Relaxed structures: MgCdZn6O8

In MgCdZn6O8, one O atom in 16 (site 5 of 8) was replaced by N, P or S. All runs used one cell of 32 atoms, in which the atoms and the lattice relaxed.

MgCdZn6O8 (Pm), relaxed in HSE06:
{"group": "Pm", "cell": {"a": 5.716, "b": 3.287, "c": 10.573, "beta": 90.01}, "sites": [["Cd", "1a", 0.9996, 0, 0.7519], ["Mg", "1b", 0.5007, 0.5, 0.7469], ["O", "1a", 0.0006, 0, 0.9591], ["O", "1a", 0.6454, 0, 0.6857], ["O", "1a", 0.6644, 0, 0.1906], ["O", "1a", 0.9959, 0, 0.4381], ["O", "1b", 0.1686, 0.5, 0.1963], ["O", "1b", 0.1912, 0.5, 0.6762], ["O", "1b", 0.4987, 0.5, 0.9376], ["O", "1b", 0.5026, 0.5, 0.4371], ["Zn", "1a", 0.6615, 0, 0.0029], ["Zn", "1a", 0.6639, 0, 0.4975], ["Zn", "1a", 0.9968, 0, 0.2493], ["Zn", "1b", 0.1684, 0.5, 0.491], ["Zn", "1b", 0.173, 0.5, 0.009], ["Zn", "1b", 0.502, 0.5, 0.2507]]}

N substituting for O (site 5 of 8) in MgCdZn6O8 (Pm), 1 in 16, relaxed in r2SCAN:
32
Lattice="0 -6.5267 0 -5.6776 -3.2634 -0.0018 -0.0034 -3.2634 -10.6228" pbc="T T T"
Zn -3.733 -9.745 -10.582
Zn -3.733 -6.572 -10.582
Zn -1.049 -8.158 -10.517
Zn -0.992 -4.895 -10.516
O -3.778 -9.799 -8.592
O -3.778 -6.518 -8.592
O -0.949 -8.158 -8.536
O -0.962 -4.895 -8.541
Zn -5.661 -9.792 -7.972
Zn -2.849 -8.158 -7.966
Zn -5.661 -6.525 -7.972
Zn -2.853 -4.895 -7.948
O -5.657 -9.794 -5.989
O -2.846 -8.158 -6.004
O -5.657 -6.523 -5.989
O -2.854 -4.895 -5.987
Zn -0.954 -8.158 -5.391
Zn -0.95 -4.895 -5.418
Zn -3.776 -9.783 -5.349
Zn -3.776 -6.534 -5.349
O -1.072 -4.895 -3.481
O -1.081 -8.158 -3.439
O -3.674 -6.543 -3.382
O -3.674 -3.248 -3.382
Mg -2.847 -8.158 -2.683
Mg -2.849 -4.895 -2.745
Cd -5.672 -9.78 -2.596
Cd -5.672 -6.537 -2.596
N -2.833 -4.895 -0.671
O -2.844 -8.158 -0.643
O -5.676 -9.78 -0.393
O -5.676 -6.537 -0.393

N substituting for O (site 5 of 8) in MgCdZn6O8 (Pm), 1 in 16, relaxed in PBEsol:
32
Lattice="0 -6.5184 0 -5.663 -3.2592 -0.0018 -0.0034 -3.2592 -10.6266" pbc="T T T"
Zn -3.72 -9.727 -10.586
Zn -3.72 -6.569 -10.586
Zn -1.051 -8.148 -10.525
Zn -0.989 -4.889 -10.523
O -3.768 -9.786 -8.596
O -3.768 -6.51 -8.596
O -0.946 -8.148 -8.544
O -0.959 -4.889 -8.548
Zn -5.648 -9.779 -7.975
Zn -2.842 -8.148 -7.968
Zn -5.648 -6.517 -7.975
Zn -2.845 -4.889 -7.951
O -5.644 -9.782 -5.995
O -2.837 -8.148 -6.007
O -5.644 -6.514 -5.995
O -2.846 -4.889 -5.99
Zn -0.949 -8.148 -5.39
Zn -0.944 -4.889 -5.417
Zn -3.768 -9.77 -5.349
Zn -3.768 -6.526 -5.349
O -1.062 -4.889 -3.482
O -1.071 -8.148 -3.442
O -3.67 -6.535 -3.39
O -3.67 -3.243 -3.39
Mg -2.842 -8.148 -2.675
Mg -2.845 -4.889 -2.738
Cd -5.657 -9.767 -2.59
Cd -5.657 -6.529 -2.59
N -2.827 -4.889 -0.666
O -2.838 -8.148 -0.635
O -5.662 -9.767 -0.398
O -5.662 -6.529 -0.398

N substituting for O (site 5 of 8) in MgCdZn6O8 (Pm), 1 in 16, relaxed in r2SCAN+D3(BJ):
32
Lattice="0 -6.5033 0 -5.6569 -3.2517 -0.0026 -0.0048 -3.2517 -10.5872" pbc="T T T"
Zn -3.719 -9.71 -10.549
Zn -1.048 -8.129 -10.481
Zn -3.719 -6.549 -10.549
Zn -0.992 -4.878 -10.481
O -3.764 -9.764 -8.566
O -3.764 -6.494 -8.566
O -0.947 -8.129 -8.507
O -0.96 -4.878 -8.512
Zn -5.64 -9.756 -7.948
Zn -2.84 -8.129 -7.94
Zn -5.64 -6.502 -7.948
Zn -2.844 -4.878 -7.921
O -5.637 -9.759 -5.971
O -2.836 -8.129 -5.985
O -5.637 -6.499 -5.971
O -2.845 -4.878 -5.967
Zn -0.951 -8.129 -5.374
Zn -0.946 -4.878 -5.403
Zn -3.764 -9.747 -5.331
Zn -3.764 -6.511 -5.331
O -1.068 -4.878 -3.471
O -1.077 -8.129 -3.428
O -3.662 -6.52 -3.371
O -3.662 -3.235 -3.371
Mg -2.838 -8.129 -2.673
Mg -2.84 -4.878 -2.738
Cd -5.653 -9.744 -2.583
Cd -5.653 -6.514 -2.583
N -2.822 -4.878 -0.674
O -2.834 -8.129 -0.644
O -5.655 -9.744 -0.388
O -5.655 -6.514 -0.388

N substituting for O (site 5 of 8) in MgCdZn6O8 (Pm), 1 in 16, relaxed in HSE06:
32
Lattice="0 -6.5566 0 -5.6977 -3.2783 -0.001 -0.0019 -3.2783 -10.6526" pbc="T T T"
Zn -3.754 -9.802 -10.603
Zn -3.754 -6.59 -10.603
Zn -1.028 -8.196 -10.541
Zn -0.988 -4.917 -10.545
O -3.793 -9.844 -8.614
O -0.951 -8.196 -8.561
O -3.793 -6.548 -8.614
O -0.963 -4.917 -8.568
Zn -5.684 -9.836 -7.985
Zn -2.858 -8.196 -7.988
Zn -5.684 -6.556 -7.985
Zn -2.861 -4.917 -7.967
O -5.68 -9.838 -5.995
O -2.857 -8.196 -6.017
O -5.68 -6.553 -5.995
O -2.864 -4.917 -5.999
Zn -3.788 -9.827 -5.363
Zn -0.961 -8.196 -5.403
Zn -3.788 -6.564 -5.363
Zn -0.955 -4.917 -5.425
O -1.071 -4.917 -3.475
O -1.083 -8.196 -3.438
O -3.686 -6.572 -3.383
O -3.686 -3.263 -3.383
Mg -2.856 -4.917 -2.76
Mg -2.855 -8.196 -2.693
Cd -5.691 -9.828 -2.625
Cd -5.691 -6.564 -2.625
N -2.841 -4.917 -0.676
O -2.851 -8.196 -0.649
O 0 -6.55 -0.422
O 0 -3.285 -0.422

P substituting for O (site 5 of 8) in MgCdZn6O8 (Pm), 1 in 16, relaxed in r2SCAN:
32
Lattice="0 -6.6121 0 -5.7062 -3.306 0.0165 0.031 -3.306 -10.7935" pbc="T T T"
Zn -3.796 -10.022 -10.577
Zn -0.901 -8.265 -10.586
Zn -3.796 -6.508 -10.577
Zn -0.98 -4.959 -10.644
O -3.784 -9.965 -8.606
O -0.917 -8.265 -8.63
O -3.784 -6.565 -8.606
O -0.967 -4.959 -8.639
Zn -2.835 -8.265 -8.115
Zn 0.004 -6.61 -8.068
Zn 0.004 -3.309 -8.068
Zn -2.828 -4.959 -7.917
O -2.811 -8.265 -6.145
O 0.011 -6.637 -6.098
O 0.011 -3.281 -6.098
O -2.842 -4.959 -5.92
Zn -3.815 -9.833 -5.499
Zn -3.815 -6.698 -5.499
Zn -0.846 -4.959 -5.522
Zn -0.944 -8.265 -5.414
O -0.919 -4.959 -3.591
O -3.695 -9.832 -3.546
O -3.695 -6.698 -3.546
O -1.036 -8.265 -3.45
Mg -2.83 -4.959 -3.401
Mg -2.84 -8.265 -2.721
Cd -5.639 -9.911 -2.57
Cd -5.639 -6.62 -2.57
P -2.91 -4.959 -0.892
O -2.881 -8.265 -0.618
O -0.02 -6.61 -0.358
O -0.02 -3.308 -0.358

P substituting for O (site 5 of 8) in MgCdZn6O8 (Pm), 1 in 16, relaxed in PBEsol:
32
Lattice="0 -6.6002 0 -5.6905 -3.3001 0.0182 0.0341 -3.3001 -10.7936" pbc="T T T"
Zn -3.782 -10.001 -10.572
Zn -0.905 -8.25 -10.593
Zn -3.782 -6.499 -10.572
Zn -0.974 -4.95 -10.644
O -3.77 -9.947 -8.605
O -0.912 -8.25 -8.638
O -3.77 -6.553 -8.605
O -0.96 -4.95 -8.641
Zn -2.825 -8.25 -8.117
Zn 0.005 -6.598 -8.069
Zn 0.005 -3.302 -8.069
Zn -2.816 -4.95 -7.911
O -2.799 -8.25 -6.147
O 0.011 -6.627 -6.101
O 0.011 -3.273 -6.101
O -2.83 -4.95 -5.914
Zn -3.804 -9.811 -5.495
Zn -3.804 -6.69 -5.495
Zn -0.833 -4.95 -5.516
Zn -0.939 -8.25 -5.409
O -0.903 -4.95 -3.584
O -3.688 -9.812 -3.544
O -1.028 -8.25 -3.452
O -3.688 -6.689 -3.544
Mg -2.821 -4.95 -3.413
Mg -2.831 -8.25 -2.704
Cd -5.619 -9.897 -2.564
Cd -5.619 -6.603 -2.564
P -2.913 -4.95 -0.905
O -2.871 -8.25 -0.608
O -0.023 -6.599 -0.367
O -0.023 -3.302 -0.367

P substituting for O (site 5 of 8) in MgCdZn6O8 (Pm), 1 in 16, relaxed in r2SCAN+D3(BJ):
32
Lattice="0 -6.5891 0 -5.6818 -3.2945 0.02 0.0376 -3.2945 -10.7518" pbc="T T T"
Zn -0.905 -8.236 -10.551
Zn -0.975 -4.942 -10.602
Zn -3.773 -9.986 -10.533
Zn -3.773 -6.487 -10.533
O -3.762 -9.932 -8.569
O -0.911 -8.236 -8.6
O -3.762 -6.541 -8.569
O -0.961 -4.942 -8.604
Zn -2.819 -8.236 -8.085
Zn 0.007 -6.587 -8.042
Zn 0.007 -3.296 -8.042
Zn -2.811 -4.942 -7.875
O -2.792 -8.236 -6.122
O 0.014 -6.617 -6.077
O 0.014 -3.267 -6.077
O -2.825 -4.942 -5.882
Zn -3.796 -9.794 -5.477
Zn -3.796 -6.679 -5.477
Zn -0.831 -4.942 -5.5
Zn -0.935 -8.236 -5.389
O -0.903 -4.942 -3.574
O -3.673 -9.795 -3.531
O -3.673 -6.678 -3.531
O -1.025 -8.236 -3.432
Mg -2.812 -4.942 -3.407
Mg -2.822 -8.236 -2.704
Cd -5.605 -9.877 -2.547
Cd -5.605 -6.596 -2.547
P -2.91 -4.942 -0.904
O -2.872 -8.236 -0.617
O -0.025 -6.586 -0.35
O -0.025 -3.297 -0.35

P substituting for O (site 5 of 8) in MgCdZn6O8 (Pm), 1 in 16, relaxed in HSE06:
32
Lattice="0 -6.6352 0 -5.7283 -3.3176 0.0147 0.0276 -3.3176 -10.8293" pbc="T T T"
Zn -0.979 -4.976 -10.685
Zn -3.825 -10.068 -10.613
Zn -0.882 -8.294 -10.615
Zn -3.825 -6.52 -10.613
O -0.921 -8.294 -8.655
O -0.968 -4.976 -8.671
O -3.804 -9.998 -8.637
O -3.804 -6.59 -8.637
Zn -2.848 -8.294 -8.141
Zn 0.003 -6.632 -8.085
Zn 0.003 -3.32 -8.085
Zn -2.84 -4.976 -7.959
O -2.83 -8.294 -6.161
O 0.011 -6.656 -6.109
O 0.011 -3.297 -6.109
O -2.854 -4.976 -5.956
Zn -3.826 -9.874 -5.511
Zn -3.826 -6.714 -5.511
Zn -0.861 -4.976 -5.531
Zn -0.954 -8.294 -5.435
O -0.934 -4.976 -3.593
O -3.713 -9.872 -3.549
O -1.044 -8.294 -3.458
O -3.713 -6.716 -3.549
Mg -2.844 -4.976 -3.386
Mg -2.852 -8.294 -2.733
Cd -5.67 -9.947 -2.6
Cd -5.67 -6.641 -2.6
P -2.913 -4.976 -0.892
O -2.887 -8.294 -0.623
O -0.017 -6.633 -0.388
O -0.017 -3.319 -0.388

S substituting for O (site 5 of 8) in MgCdZn6O8 (Pm), 1 in 16, relaxed in r2SCAN:
32
Lattice="0 -6.6328 0 -5.7348 -3.3164 0.0093 0.0174 -3.3164 -10.6933" pbc="T T T"
Zn -0.994 -4.975 -10.563
Zn -3.835 -10.079 -10.525
Zn -0.859 -8.291 -10.508
Zn -3.835 -6.503 -10.525
O -3.808 -9.983 -8.551
O -3.808 -6.599 -8.551
O -0.977 -4.975 -8.561
O -0.94 -8.291 -8.549
Zn -2.861 -8.291 -8.037
Zn 0.002 -6.629 -8.006
Zn 0.002 -3.32 -8.006
Zn -2.857 -4.975 -7.886
O -2.846 -8.291 -6.067
O 0.009 -6.652 -6.03
O 0.009 -3.297 -6.03
O -2.87 -4.975 -5.894
Zn -0.883 -4.975 -5.477
Zn -3.836 -9.882 -5.44
Zn -0.959 -8.291 -5.391
Zn -3.836 -6.7 -5.44
O -3.718 -6.699 -3.477
O -0.963 -4.975 -3.54
O -3.718 -3.25 -3.477
O -1.064 -8.291 -3.428
Mg -2.855 -4.975 -3.258
Mg -2.864 -8.291 -2.697
Cd -5.694 -9.946 -2.573
Cd -5.694 -6.636 -2.573
S -2.892 -4.975 -0.801
O -2.877 -8.291 -0.635
O -0.011 -6.641 -0.372
O -0.011 -3.308 -0.372

S substituting for O (site 5 of 8) in MgCdZn6O8 (Pm), 1 in 16, relaxed in PBEsol:
32
Lattice="0 -6.6225 0 -5.7214 -3.3113 0.0097 0.018 -3.3113 -10.6924" pbc="T T T"
Zn -0.99 -4.967 -10.561
Zn -3.824 -10.059 -10.522
Zn -0.862 -8.278 -10.514
Zn -3.824 -6.497 -10.522
O -3.798 -9.967 -8.55
O -0.937 -8.278 -8.555
O -3.798 -6.589 -8.55
O -0.972 -4.967 -8.562
Zn -2.853 -8.278 -8.037
Zn 0.002 -6.62 -8.006
Zn 0.002 -3.314 -8.006
Zn -2.848 -4.967 -7.883
O -2.838 -8.278 -6.068
O 0.008 -6.643 -6.032
O 0.008 -3.291 -6.032
O -2.862 -4.967 -5.892
Zn -0.876 -4.967 -5.473
Zn -3.829 -9.865 -5.437
Zn -0.955 -8.278 -5.387
Zn -3.829 -6.691 -5.437
O -3.715 -6.691 -3.477
O -0.951 -4.967 -3.537
O -3.715 -3.243 -3.477
O -1.057 -8.278 -3.429
Mg -2.85 -4.967 -3.261
Mg -2.86 -8.278 -2.685
Cd -5.68 -9.933 -2.569
Cd -5.68 -6.623 -2.569
S -2.889 -4.967 -0.805
O -2.869 -8.278 -0.625
O -0.012 -6.632 -0.379
O -0.012 -3.302 -0.379

S substituting for O (site 5 of 8) in MgCdZn6O8 (Pm), 1 in 16, relaxed in r2SCAN+D3(BJ):
32
Lattice="0 -6.6106 0 -5.7125 -3.3053 0.0107 0.02 -3.3053 -10.6507" pbc="T T T"
Zn -3.815 -10.043 -10.481
Zn -0.861 -8.263 -10.47
Zn -3.815 -6.483 -10.481
Zn -0.992 -4.958 -10.52
O -3.791 -9.951 -8.514
O -0.936 -8.263 -8.516
O -3.791 -6.575 -8.514
O -0.974 -4.958 -8.524
Zn -2.849 -8.263 -8.007
Zn 0.003 -6.608 -7.979
Zn 0.003 -3.308 -7.979
Zn -2.845 -4.958 -7.846
O -2.832 -8.263 -6.043
O 0.009 -6.631 -6.008
O 0.009 -3.284 -6.008
O -2.858 -4.958 -5.859
Zn -0.874 -4.958 -5.457
Zn -3.822 -9.846 -5.419
Zn -0.953 -8.263 -5.368
Zn -3.822 -6.681 -5.419
O -3.701 -6.679 -3.462
O -0.951 -4.958 -3.525
O -3.701 -3.237 -3.462
O -1.056 -8.263 -3.412
Mg -2.841 -4.958 -3.263
Mg -2.851 -8.263 -2.684
Cd -5.667 -9.914 -2.554
Cd -5.667 -6.613 -2.554
S -2.886 -4.958 -0.811
O -2.867 -8.263 -0.634
O -0.012 -6.62 -0.363
O -0.012 -3.296 -0.363

S substituting for O (site 5 of 8) in MgCdZn6O8 (Pm), 1 in 16, relaxed in HSE06:
32
Lattice="0 -6.6566 0 -5.7571 -3.3283 0.0071 0.0133 -3.3283 -10.7187" pbc="T T T"
Zn -3.861 -10.116 -10.558
Zn -3.861 -6.525 -10.558
Zn -0.993 -4.992 -10.596
Zn -0.853 -8.321 -10.535
O -3.829 -10.018 -8.576
O -0.942 -8.321 -8.569
O -3.829 -6.623 -8.576
O -0.978 -4.992 -8.585
Zn -2.874 -8.321 -8.058
Zn 0.001 -6.653 -8.017
Zn 0.001 -3.332 -8.017
Zn -2.87 -4.992 -7.921
O -2.864 -8.321 -6.079
O 0.008 -6.672 -6.035
O 0.008 -3.313 -6.035
O -2.882 -4.992 -5.923
Zn -0.899 -4.992 -5.481
Zn -3.848 -9.925 -5.448
Zn -0.969 -8.321 -5.404
Zn -3.848 -6.717 -5.448
O -3.736 -6.718 -3.476
O -0.979 -4.992 -3.537
O -3.736 -3.267 -3.476
O -1.07 -8.321 -3.429
Mg -2.87 -4.992 -3.236
Mg -2.877 -8.321 -2.705
Cd -5.724 -9.982 -2.6
Cd -5.724 -6.66 -2.6
S -2.897 -4.992 -0.791
O -2.887 -8.321 -0.635
O -0.009 -6.663 -0.397
O -0.009 -3.322 -0.397
